Relaxed structures: HfC

The outermost plane of Hf on both faces of a (001) film of HfC was replaced by Ti, Zr or Nb. The film has 10 atoms in its cell. They relaxed, at the in-plane lattice that an earlier step gave it.

A (001) film of HfC, about 12 Å thick, relaxed in PBE (Quantum ESPRESSO):
10
Lattice="3.286 0 0 0 3.286 0 0 0 22.294" pbc="T T F"
C 0 0 6.48
Hf 1.643 1.643 6.575
Hf 0 0 8.842
C 1.643 1.643 8.804
C 0 0 11.147
Hf 1.643 1.643 11.147
Hf 0 0 13.452
C 1.643 1.643 13.49
Hf 1.643 1.643 15.719
C 0 0 15.814

A (001) film of HfC, about 12 Å thick, with Ti for the outermost Hf, relaxed in PBE (Quantum ESPRESSO):
10
Lattice="3.286 0 0 0 3.286 0 0 0 22.3138" pbc="T T F"
C 0 0 6.586
Ti 1.643 1.643 6.719
Hf 0 0 8.845
C 1.643 1.643 8.805
C 0 0 11.157
Hf 1.643 1.643 11.157
Hf 0 0 13.468
C 1.643 1.643 13.509
Ti 1.643 1.643 15.595
C 0 0 15.728

A (001) film of HfC, about 12 Å thick, with Zr for the outermost Hf, relaxed in PBE (Quantum ESPRESSO):
10
Lattice="3.286 0 0 0 3.286 0 0 0 22.3138" pbc="T T F"
C 0 0 6.492
Zr 1.643 1.643 6.564
Hf 0 0 8.849
C 1.643 1.643 8.818
C 0 0 11.157
Hf 1.643 1.643 11.157
Hf 0 0 13.465
C 1.643 1.643 13.496
Zr 1.643 1.643 15.75
C 0 0 15.822

A (001) film of HfC, about 12 Å thick, with Nb for the outermost Hf, relaxed in PBE (Quantum ESPRESSO):
10
Lattice="3.286 0 0 0 3.286 0 0 0 22.3138" pbc="T T F"
C 0 0 6.577
Nb 1.643 1.643 6.735
C 1.643 1.643 8.782
Hf 0 0 8.898
C 0 0 11.157
Hf 1.643 1.643 11.157
Hf 0 0 13.416
C 1.643 1.643 13.532
Nb 1.643 1.643 15.579
C 0 0 15.737
